Relaxed structures: Ni2In3

In Ni2In3, one In atom in 18 (6-fold site) was replaced by Ca or Y. All runs used one cell of 30 atoms, in which the atoms and the lattice relaxed.

Ni2In3 (P-3m1), relaxed in OFR2 (VASP):
{"group": "P-3m1", "cell": {"a": 4.358, "c": 5.282}, "sites": [["In", "1a", 0, 0, 0], ["In", "2d", "1/3", "2/3", 0.6461], ["Ni", "2d", "1/3", "2/3", 0.142]]}

Ca substituting for In (6-fold site) in Ni2In3 (P-3m1), 1 in 18, relaxed in r2SCAN (our DFT code):
{"group": "P-31m", "cell": {"a": 7.663, "c": 10.537}, "sites": [["Ca", "1a", 0, 0, 0], ["In", "1b", 0, 0, 0.5], ["In", "2c", "1/3", "2/3", 0], ["In", "2d", "1/3", "2/3", 0.5], ["In", "6k", 0, 0.3309, 0.8227], ["In", "6k", 0, 0.334, 0.3228], ["Ni", "6k", 0, 0.3331, 0.5698], ["Ni", "6k", 0, 0.3468, 0.0726]]}

Ca substituting for In (6-fold site) in Ni2In3 (P-3m1), 1 in 18, relaxed in PBEsol (our DFT code):
{"group": "P-31m", "cell": {"a": 7.615, "c": 10.491}, "sites": [["Ca", "1a", 0, 0, 0], ["In", "1b", 0, 0, 0.5], ["In", "2c", "1/3", "2/3", 0], ["In", "2d", "1/3", "2/3", 0.5], ["In", "6k", 0, 0.3302, 0.8226], ["In", "6k", 0, 0.3344, 0.3226], ["Ni", "6k", 0, 0.333, 0.5696], ["Ni", "6k", 0, 0.3461, 0.0724]]}

Ca substituting for In (6-fold site) in Ni2In3 (P-3m1), 1 in 18, relaxed in r2SCAN+SOC (our DFT code):
{"group": "P-31m", "cell": {"a": 7.661, "c": 10.532}, "sites": [["Ca", "1a", 0, 0, 0], ["In", "1b", 0, 0, 0.5], ["In", "2c", "1/3", "2/3", 0], ["In", "2d", "1/3", "2/3", 0.5], ["In", "6k", 0, 0.3309, 0.8227], ["In", "6k", 0, 0.3341, 0.3228], ["Ni", "6k", 0, 0.333, 0.5697], ["Ni", "6k", 0, 0.3468, 0.0725]]}

Ca substituting for In (6-fold site) in Ni2In3 (P-3m1), 1 in 18, relaxed in OFR2 (VASP):
{"group": "P-31m", "cell": {"a": 7.621, "c": 10.485}, "sites": [["Ca", "1a", 0, 0, 0], ["In", "1b", 0, 0, 0.5], ["In", "2c", "1/3", "2/3", 0], ["In", "2d", "1/3", "2/3", 0.5], ["In", "6k", 0, 0.33, 0.8227], ["In", "6k", 0, 0.3345, 0.3228], ["Ni", "6k", 0, 0.3331, 0.5702], ["Ni", "6k", 0, 0.3469, 0.0731]]}

Ca substituting for In (6-fold site) in Ni2In3 (P-3m1), 1 in 18, relaxed in HSE06 (our DFT code):
{"group": "P-31m", "cell": {"a": 7.661, "c": 10.555}, "sites": [["Ca", "1a", 0, 0, 0], ["In", "1b", 0, 0, 0.5], ["In", "2c", "1/3", "2/3", 0], ["In", "2d", "1/3", "2/3", 0.5], ["In", "6k", 0, 0.3318, 0.8224], ["In", "6k", 0, 0.3332, 0.3237], ["Ni", "6k", 0, 0.3333, 0.5703], ["Ni", "6k", 0, 0.3457, 0.0728]]}

Y substituting for In (6-fold site) in Ni2In3 (P-3m1), 1 in 18, relaxed in r2SCAN (our DFT code):
{"group": "P-31m", "cell": {"a": 7.657, "c": 10.561}, "sites": [["In", "1b", 0, 0, 0.5], ["In", "2c", "1/3", "2/3", 0], ["In", "2d", "1/3", "2/3", 0.5], ["In", "6k", 0, 0.3327, 0.3231], ["In", "6k", 0, 0.3344, 0.8213], ["Ni", "6k", 0, 0.333, 0.5698], ["Ni", "6k", 0, 0.3416, 0.0717], ["Y", "1a", 0, 0, 0]]}

Y substituting for In (6-fold site) in Ni2In3 (P-3m1), 1 in 18, relaxed in PBEsol (our DFT code):
{"group": "P-31m", "cell": {"a": 7.607, "c": 10.519}, "sites": [["In", "1b", 0, 0, 0.5], ["In", "2c", "1/3", "2/3", 0], ["In", "2d", "1/3", "2/3", 0.5], ["In", "6k", 0, 0.333, 0.3229], ["In", "6k", 0, 0.3339, 0.8211], ["Ni", "6k", 0, 0.333, 0.5696], ["Ni", "6k", 0, 0.3407, 0.0716], ["Y", "1a", 0, 0, 0]]}

Y substituting for In (6-fold site) in Ni2In3 (P-3m1), 1 in 18, relaxed in r2SCAN+SOC (our DFT code):
{"group": "P-31m", "cell": {"a": 7.655, "c": 10.557}, "sites": [["In", "1b", 0, 0, 0.5], ["In", "2c", "1/3", "2/3", 0], ["In", "2d", "1/3", "2/3", 0.5], ["In", "6k", 0, 0.3328, 0.3231], ["In", "6k", 0, 0.3344, 0.8212], ["Ni", "6k", 0, 0.3329, 0.5698], ["Ni", "6k", 0, 0.3416, 0.0716], ["Y", "1a", 0, 0, 0]]}

Y substituting for In (6-fold site) in Ni2In3 (P-3m1), 1 in 18, relaxed in OFR2 (VASP):
{"group": "P-31m", "cell": {"a": 7.614, "c": 10.514}, "sites": [["In", "1b", 0, 0, 0.5], ["In", "2c", "1/3", "2/3", 0], ["In", "2d", "1/3", "2/3", 0.5], ["In", "6k", 0, 0.333, 0.3231], ["In", "6k", 0, 0.3339, 0.8214], ["Ni", "6k", 0, 0.3331, 0.5702], ["Ni", "6k", 0, 0.3415, 0.0722], ["Y", "1a", 0, 0, 0]]}

Y substituting for In (6-fold site) in Ni2In3 (P-3m1), 1 in 18, relaxed in HSE06 (our DFT code):
{"group": "P-31m", "cell": {"a": 7.643, "c": 10.597}, "sites": [["In", "1b", 0, 0, 0.5], ["In", "2c", "1/3", "2/3", 0], ["In", "2d", "1/3", "2/3", 0.5], ["In", "6k", 0, 0.332, 0.324], ["In", "6k", 0, 0.3353, 0.821], ["Ni", "6k", 0, 0.3332, 0.5703], ["Ni", "6k", 0, 0.3398, 0.0717], ["Y", "1a", 0, 0, 0]]}
